Relaxed structures: Ca2Cu2AsSb

Biaxial strain was applied to Ca2Cu2AsSb in the (10-10) plane. Positive strain is tensile. The atoms and the rest of the lattice relaxed, so that the only stress is the imposed one.

Ca2Cu2AsSb (P-6m2), relaxed in MS-PBEl (VASP):
{"group": "P-6m2", "cell": {"a": 4.311, "c": 8.222}, "sites": [["As", "1e", "2/3", "1/3", 0], ["Ca", "2g", 0, 0, 0.2401], ["Cu", "1c", "1/3", "2/3", 0], ["Cu", "1f", "2/3", "1/3", 0.5], ["Sb", "1d", "1/3", "2/3", 0.5]]}

Ca2Cu2AsSb (P-6m2), relaxed in LDA (CP2K):
{"group": "P-6m2", "cell": {"a": 4.244, "c": 7.858}, "sites": [["As", "1e", "2/3", "1/3", 0], ["Ca", "2g", 0, 0, 0.2396], ["Cu", "1c", "1/3", "2/3", 0], ["Cu", "1f", "2/3", "1/3", 0.5], ["Sb", "1d", "1/3", "2/3", 0.5]]}

Ca2Cu2AsSb (P-6m2), -2.4% biaxial strain in the (10-10) plane, relaxed in r2SCAN (our DFT code):
{"group": "Amm2", "cell": {"a": 7.899, "b": 4.201, "c": 7.552}, "sites": [["As", "2a", 0, 0, 0.6664], ["Ca", "4c", 0.2398, 0, 0.0015], ["Cu", "2a", 0, 0, 0.3344], ["Cu", "2b", 0.5, 0, 0.6625], ["Sb", "2b", 0.5, 0, 0.3338]]}

Ca2Cu2AsSb (P-6m2), -2.4% biaxial strain in the (10-10) plane, relaxed in PBEsol (our DFT code):
{"group": "Amm2", "cell": {"a": 7.757, "b": 4.174, "c": 7.509}, "sites": [["As", "2a", 0, 0, 0.6665], ["Ca", "4c", 0.2396, 0, 0.0015], ["Cu", "2a", 0, 0, 0.3348], ["Cu", "2b", 0.5, 0, 0.6621], ["Sb", "2b", 0.5, 0, 0.3336]]}

Ca2Cu2AsSb (P-6m2), -2.4% biaxial strain in the (10-10) plane, relaxed in r2SCAN+SOC (our DFT code):
{"group": "Amm2", "cell": {"a": 7.895, "b": 4.202, "c": 7.555}, "sites": [["As", "2a", 0, 0, 0.6663], ["Ca", "4c", 0.2398, 0, 0.0015], ["Cu", "2a", 0, 0, 0.3345], ["Cu", "2b", 0.5, 0, 0.6624], ["Sb", "2b", 0.5, 0, 0.3338]]}

Ca2Cu2AsSb (P-6m2), -2.4% biaxial strain in the (10-10) plane, relaxed in MS-PBEl (VASP):
{"group": "Amm2", "cell": {"a": 8.026, "b": 4.208, "c": 7.569}, "sites": [["As", "2a", 0, 0, 0.666], ["Ca", "4c", 0.2395, 0, 0.0012], ["Cu", "2a", 0, 0, 0.3338], ["Cu", "2b", 0.5, 0, 0.6635], ["Sb", "2b", 0.5, 0, 0.3344]]}

Ca2Cu2AsSb (P-6m2), -2.4% biaxial strain in the (10-10) plane, relaxed in HSE06 (our DFT code):
{"group": "Amm2", "cell": {"a": 7.863, "b": 4.239, "c": 7.613}, "sites": [["As", "2a", 0, 0, 0.6656], ["Ca", "4c", 0.2403, 0, 0.0015], ["Cu", "2a", 0, 0, 0.3335], ["Cu", "2b", 0.5, 0, 0.6635], ["Sb", "2b", 0.5, 0, 0.3344]]}

Ca2Cu2AsSb (P-6m2), -1.2% biaxial strain in the (10-10) plane, relaxed in r2SCAN (our DFT code):
{"group": "Amm2", "cell": {"a": 7.996, "b": 4.253, "c": 7.503}, "sites": [["As", "2a", 0, 0, 0.6665], ["Ca", "4c", 0.2399, 0, 0.0007], ["Cu", "2a", 0, 0, 0.3339], ["Cu", "2b", 0.5, 0, 0.6646], ["Sb", "2b", 0.5, 0, 0.3336]]}

Ca2Cu2AsSb (P-6m2), -1.2% biaxial strain in the (10-10) plane, relaxed in PBEsol (our DFT code):
{"group": "Amm2", "cell": {"a": 7.853, "b": 4.225, "c": 7.457}, "sites": [["As", "2a", 0, 0, 0.6665], ["Ca", "4c", 0.2398, 0, 0.0007], ["Cu", "2a", 0, 0, 0.334], ["Cu", "2b", 0.5, 0, 0.6644], ["Sb", "2b", 0.5, 0, 0.3335]]}

Ca2Cu2AsSb (P-6m2), -1.2% biaxial strain in the (10-10) plane, relaxed in r2SCAN+SOC (our DFT code):
{"group": "Amm2", "cell": {"a": 7.992, "b": 4.253, "c": 7.505}, "sites": [["As", "2a", 0, 0, 0.6665], ["Ca", "4c", 0.2399, 0, 0.0008], ["Cu", "2a", 0, 0, 0.3339], ["Cu", "2b", 0.5, 0, 0.6646], ["Sb", "2b", 0.5, 0, 0.3336]]}

Ca2Cu2AsSb (P-6m2), -1.2% biaxial strain in the (10-10) plane, relaxed in MS-PBEl (VASP):
{"group": "Amm2", "cell": {"a": 8.125, "b": 4.26, "c": 7.513}, "sites": [["As", "2a", 0, 0, 0.6662], ["Ca", "4c", 0.2398, 0, 0.0004], ["Cu", "2a", 0, 0, 0.3334], ["Cu", "2b", 0.5, 0, 0.6655], ["Sb", "2b", 0.5, 0, 0.334]]}

Ca2Cu2AsSb (P-6m2), -1.2% biaxial strain in the (10-10) plane, relaxed in HSE06 (our DFT code):
{"group": "Amm2", "cell": {"a": 7.959, "b": 4.291, "c": 7.566}, "sites": [["As", "2a", 0, 0, 0.6661], ["Ca", "4c", 0.2404, 0, 0.0007], ["Cu", "2a", 0, 0, 0.3333], ["Cu", "2b", 0.5, 0, 0.6652], ["Sb", "2b", 0.5, 0, 0.3339]]}

Ca2Cu2AsSb (P-6m2), +1.2% biaxial strain in the (10-10) plane, relaxed in r2SCAN (our DFT code):
{"group": "Amm2", "cell": {"a": 8.19, "b": 4.356, "c": 7.411}, "sites": [["As", "2a", 0, 0, 0.333], ["Ca", "4c", 0.24, 0, 0.0007], ["Cu", "2a", 0, 0, 0.6671], ["Cu", "2b", 0.5, 0, 0.3313], ["Sb", "2b", 0.5, 0, 0.667]]}

Ca2Cu2AsSb (P-6m2), +1.2% biaxial strain in the (10-10) plane, relaxed in PBEsol (our DFT code):
{"group": "Amm2", "cell": {"a": 8.044, "b": 4.327, "c": 7.358}, "sites": [["As", "2a", 0, 0, 0.3331], ["Ca", "4c", 0.2398, 0, 0.0007], ["Cu", "2a", 0, 0, 0.6673], ["Cu", "2b", 0.5, 0, 0.3311], ["Sb", "2b", 0.5, 0, 0.6669]]}

Ca2Cu2AsSb (P-6m2), +1.2% biaxial strain in the (10-10) plane, relaxed in r2SCAN+SOC (our DFT code):
{"group": "Amm2", "cell": {"a": 8.186, "b": 4.357, "c": 7.41}, "sites": [["As", "2a", 0, 0, 0.333], ["Ca", "4c", 0.24, 0, 0.0008], ["Cu", "2a", 0, 0, 0.6672], ["Cu", "2b", 0.5, 0, 0.3313], ["Sb", "2b", 0.5, 0, 0.667]]}

Ca2Cu2AsSb (P-6m2), +2.4% biaxial strain in the (10-10) plane, relaxed in r2SCAN (our DFT code):
{"group": "Amm2", "cell": {"a": 8.288, "b": 4.408, "c": 7.369}, "sites": [["As", "2a", 0, 0, 0.6674], ["Ca", "4c", 0.2399, 0, 0.9985], ["Cu", "2a", 0, 0, 0.3326], ["Cu", "2b", 0.5, 0, 0.6705], ["Sb", "2b", 0.5, 0, 0.3325]]}

Ca2Cu2AsSb (P-6m2), +2.4% biaxial strain in the (10-10) plane, relaxed in PBEsol (our DFT code):
{"group": "Amm2", "cell": {"a": 8.139, "b": 4.379, "c": 7.312}, "sites": [["As", "2a", 0, 0, 0.3328], ["Ca", "4c", 0.2397, 0, 0.0015], ["Cu", "2a", 0, 0, 0.6679], ["Cu", "2b", 0.5, 0, 0.3291], ["Sb", "2b", 0.5, 0, 0.6673]]}

Ca2Cu2AsSb (P-6m2), +2.4% biaxial strain in the (10-10) plane, relaxed in r2SCAN+SOC (our DFT code):
{"group": "Amm2", "cell": {"a": 8.283, "b": 4.408, "c": 7.368}, "sites": [["As", "2a", 0, 0, 0.3326], ["Ca", "4c", 0.24, 0, 0.0015], ["Cu", "2a", 0, 0, 0.6675], ["Cu", "2b", 0.5, 0, 0.3294], ["Sb", "2b", 0.5, 0, 0.6675]]}

Ca2Cu2AsSb (P-6m2), +2.4% biaxial strain in the (10-10) plane, relaxed in MS-PBEl (VASP):
{"group": "Amm2", "cell": {"a": 8.421, "b": 4.415, "c": 7.392}, "sites": [["As", "2a", 0, 0, 0.3319], ["Ca", "4c", 0.2397, 0, 0.0006], ["Cu", "2a", 0, 0, 0.6666], ["Cu", "2b", 0.5, 0, 0.3318], ["Sb", "2b", 0.5, 0, 0.6685]]}

Ca2Cu2AsSb (P-6m2), +2.4% biaxial strain in the (10-10) plane, relaxed in HSE06 (our DFT code):
{"group": "Amm2", "cell": {"a": 8.25, "b": 4.447, "c": 7.44}, "sites": [["As", "2a", 0, 0, 0.3317], ["Ca", "4c", 0.2406, 0, 0.0015], ["Cu", "2a", 0, 0, 0.6662], ["Cu", "2b", 0.5, 0, 0.3308], ["Sb", "2b", 0.5, 0, 0.6683]]}

Ca2Cu2AsSb (P-6m2), +2.4% biaxial strain in the (10-10) plane, relaxed in LDA (CP2K):
{"group": "Amm2", "cell": {"a": 8.047, "b": 4.347, "c": 7.253}, "sites": [["As", "2a", 0, 0, 0.3329], ["Ca", "4c", 0.2393, 0, 0.0015], ["Cu", "2a", 0, 0, 0.6684], ["Cu", "2b", 0.5, 0, 0.3286], ["Sb", "2b", 0.5, 0, 0.6671]]}

Ca2Cu2AsSb (P-6m2), +2.4% biaxial strain in the (10-10) plane, other dimensions held, relaxed in r2SCAN (our DFT code):
{"group": "Amm2", "cell": {"a": 8.288, "b": 4.408, "c": 7.456}, "sites": [["As", "2a", 0, 0, 0.6672], ["Ca", "4c", 0.2401, 0, 0.999], ["Cu", "2a", 0, 0, 0.3331], ["Cu", "2b", 0.5, 0, 0.6691], ["Sb", "2b", 0.5, 0, 0.3327]]}

Ca2Cu2AsSb (P-6m2), +2.4% biaxial strain in the (10-10) plane, other dimensions held, relaxed in PBEsol (our DFT code):
{"group": "Amm2", "cell": {"a": 8.139, "b": 4.379, "c": 7.407}, "sites": [["As", "2a", 0, 0, 0.3329], ["Ca", "4c", 0.2399, 0, 0.001], ["Cu", "2a", 0, 0, 0.6672], ["Cu", "2b", 0.5, 0, 0.3307], ["Sb", "2b", 0.5, 0, 0.6671]]}

Ca2Cu2AsSb (P-6m2), +2.4% biaxial strain in the (10-10) plane, other dimensions held, relaxed in r2SCAN+SOC (our DFT code):
{"group": "Amm2", "cell": {"a": 8.283, "b": 4.408, "c": 7.456}, "sites": [["As", "2a", 0, 0, 0.3328], ["Ca", "4c", 0.2401, 0, 0.001], ["Cu", "2a", 0, 0, 0.6669], ["Cu", "2b", 0.5, 0, 0.3309], ["Sb", "2b", 0.5, 0, 0.6673]]}

Ca2Cu2AsSb (P-6m2), +2.4% biaxial strain in the (10-10) plane, other dimensions held, relaxed in MS-PBEl (VASP):
{"group": "Amm2", "cell": {"a": 8.421, "b": 4.415, "c": 7.468}, "sites": [["As", "2a", 0, 0, 0.3323], ["Ca", "4c", 0.2397, 0, 0.0005], ["Cu", "2a", 0, 0, 0.6665], ["Cu", "2b", 0.5, 0, 0.3323], ["Sb", "2b", 0.5, 0, 0.6679]]}

Ca2Cu2AsSb (P-6m2), +2.4% biaxial strain in the (10-10) plane, other dimensions held, relaxed in HSE06 (our DFT code):
{"group": "Amm2", "cell": {"a": 8.25, "b": 4.447, "c": 7.522}, "sites": [["As", "2a", 0, 0, 0.3321], ["Ca", "4c", 0.2407, 0, 0.0011], ["Cu", "2a", 0, 0, 0.666], ["Cu", "2b", 0.5, 0, 0.3318], ["Sb", "2b", 0.5, 0, 0.6679]]}
